Relaxed structures: Na2CdSiSe4

In Na2CdSiSe4, every Na atom was replaced by Li or K. Each began in the structure of Na2CdSiSe4, and the atoms and the lattice relaxed within its symmetry.

Na2CdSiSe4 (I-4), relaxed in r2SCAN+D3(BJ) (our DFT code):
{"group": "I-4", "cell": {"a": 6.685, "c": 9.654}, "sites": [["Cd", "2b", 0, 0, 0.5], ["Na", "2a", 0, 0, 0], ["Na", "2d", 0, 0.5, 0.75], ["Se", "8g", 0.1971, 0.2844, 0.3704], ["Si", "2c", 0, 0.5, 0.25]]}

Na2CdSiSe4 (I-4), relaxed in r2SCAN-L (VASP):
{"group": "I-4", "cell": {"a": 6.593, "c": 10.338}, "sites": [["Cd", "2b", 0, 0, 0.5], ["Na", "2a", 0, 0, 0], ["Na", "2d", 0, 0.5, 0.75], ["Se", "8g", 0.1987, 0.2839, 0.367], ["Si", "2c", 0, 0.5, 0.25]]}

Na2CdSiSe4 (I-4), relaxed in rev-vdW-DF2 (CP2K):
{"group": "I-4", "cell": {"a": 6.824, "c": 9.657}, "sites": [["Cd", "2b", 0, 0, 0.5], ["Na", "2a", 0, 0, 0], ["Na", "2d", 0, 0.5, 0.75], ["Se", "8g", 0.1966, 0.2855, 0.3721], ["Si", "2c", 0, 0.5, 0.25]]}

Li2CdSiSe4 (I-4), relaxed in r2SCAN (our DFT code):
{"group": "I-4", "cell": {"a": 5.926, "c": 11.078}, "sites": [["Cd", "2b", 0, 0, 0.5], ["Li", "2a", 0, 0, 0], ["Li", "2d", 0, 0.5, 0.75], ["Se", "8g", 0.216, 0.7351, 0.135], ["Si", "2c", 0, 0.5, 0.25]]}

Li2CdSiSe4 (I-4), relaxed in r2SCAN+D3(BJ) (our DFT code):
{"group": "I-4", "cell": {"a": 5.871, "c": 11.017}, "sites": [["Cd", "2b", 0, 0, 0.5], ["Li", "2a", 0, 0, 0], ["Li", "2d", 0, 0.5, 0.75], ["Se", "8g", 0.2164, 0.738, 0.1349], ["Si", "2c", 0, 0.5, 0.25]]}

Li2CdSiSe4 (I-4), relaxed in rev-vdW-DF2 (CP2K):
{"group": "I-4", "cell": {"a": 5.937, "c": 11.187}, "sites": [["Cd", "2b", 0, 0, 0.5], ["Li", "2a", 0, 0, 0], ["Li", "2d", 0, 0.5, 0.75], ["Se", "8g", 0.2165, 0.7402, 0.1347], ["Si", "2c", 0, 0.5, 0.25]]}

K2CdSiSe4 (I-4), relaxed in r2SCAN (our DFT code):
{"group": "I-4", "cell": {"a": 7.493, "c": 8.546}, "sites": [["Cd", "2b", 0, 0, 0.5], ["K", "2a", 0, 0, 0], ["K", "2d", 0, 0.5, 0.75], ["Se", "8g", 0.1568, 0.2899, 0.3864], ["Si", "2c", 0, 0.5, 0.25]]}

K2CdSiSe4 (I-4), relaxed in PBEsol (our DFT code):
{"group": "I-4", "cell": {"a": 7.458, "c": 8.402}, "sites": [["Cd", "2b", 0, 0, 0.5], ["K", "2a", 0, 0, 0], ["K", "2d", 0, 0.5, 0.75], ["Se", "8g", 0.1586, 0.2885, 0.3875], ["Si", "2c", 0, 0.5, 0.25]]}

K2CdSiSe4 (I-4), relaxed in r2SCAN+D3(BJ) (our DFT code):
{"group": "I-4", "cell": {"a": 7.469, "c": 8.342}, "sites": [["Cd", "2b", 0, 0, 0.5], ["K", "2a", 0, 0, 0], ["K", "2d", 0, 0.5, 0.75], ["Se", "8g", 0.1589, 0.2899, 0.3876], ["Si", "2c", 0, 0.5, 0.25]]}

K2CdSiSe4 (I-4), relaxed in r2SCAN-L (VASP):
{"group": "I-4", "cell": {"a": 7.516, "c": 8.449}, "sites": [["Cd", "2b", 0, 0, 0.5], ["K", "2a", 0, 0, 0], ["K", "2d", 0, 0.5, 0.75], ["Se", "8g", 0.1583, 0.2915, 0.3878], ["Si", "2c", 0, 0.5, 0.25]]}

K2CdSiSe4 (I-4), relaxed in rev-vdW-DF2 (CP2K):
{"group": "I-4", "cell": {"a": 7.584, "c": 8.339}, "sites": [["Cd", "2b", 0, 0, 0.5], ["K", "2a", 0, 0, 0], ["K", "2d", 0, 0.5, 0.75], ["Se", "8g", 0.1603, 0.2914, 0.3905], ["Si", "2c", 0, 0.5, 0.25]]}
